Crystal record: TiV7Al4C4 (Pm)

The starting structure is that of TiNb3Al2C2 (P3m1), with Nb replaced by V and half of the Ti replaced by V in one ordered arrangement.

How was it computed?
r2SCAN: meta-GGA DFT (our DFT code), gave the structure
PET-MAD-S 1.6: machine-learned potential, relaxed for itself
optB88-vdW: plane-wave DFT (VASP), at the r2SCAN geometry

Computing times, on virtual CPUs of a shared Intel Xeon (Granite Rapids) server
Method | k-points | One run
r2SCAN (our DFT code) | 6×11×3 | 1.7 min on 4 CPUs
r2SCAN (VASP) | 6×11×3 | not given
optB88-vdW (VASP) | 6×11×3 | not given
SCAN (VASP) | 6×11×3 | not given
PET-MAD-S 1.6 | n/a | under 1 s on 1 CPU
One run is the wall time to compute the 16-atom cell from scratch, at fixed geometry with those k-points, plus any analysis of its bands, orbitals and charges, which differs between methods.

The density of states is a broadened average over interpolated bands, and can be 20% or more from the value at the Fermi level itself. The formation energy's elemental references include diamond-cubic C. The k-mesh alone can make changes of about 3% in the density of states, so its trend here is hardly resolved.

What does the calculation predict?
Property | Method and value
Formation energy (eV/atom) | r2SCAN gives −0.645, PET-MAD-S 1.6 gives −0.635
Bulk modulus (GPa) | PET-MAD-S 1.6 gives 162
Density of states within 0.4 eV of E_F (states/eV per atom) | r2SCAN gives 0.50, optB88-vdW gives 0.54

What is known of its stability?
At 0 K, PET-MAD-S 1.6 finds no imaginary vibration in a supercell of 64 atoms.

Where are the atoms?
The crystal is monoclinic, Pm (No. 6), with a = 5.021 Å, b = 2.901 Å, c = 13.214 Å, β = 90.0°. Its sites are C 1a (0.330, 0, 0.4956), 1a (0.333, 0, 0.0011), 1b (0.837, 1/2, 0.4973), 1b (0.833, 1/2, 0.0011); Al 1a (0.000, 0, 0.2486), 1b (0.162, 1/2, 0.7523), 1b (0.501, 1/2, 0.2490), 1a (0.671, 0, 0.7554); Ti 1b (0.499, 1/2, 0.5878); V 1a (0.002, 0, 0.5831), 1b (0.166, 1/2, 0.4112), 1b (0.167, 1/2, 0.0861), 1a (0.000, 0, 0.9172), 1a (0.667, 0, 0.4126), 1a (0.666, 0, 0.0858), 1b (0.499, 1/2, 0.9158).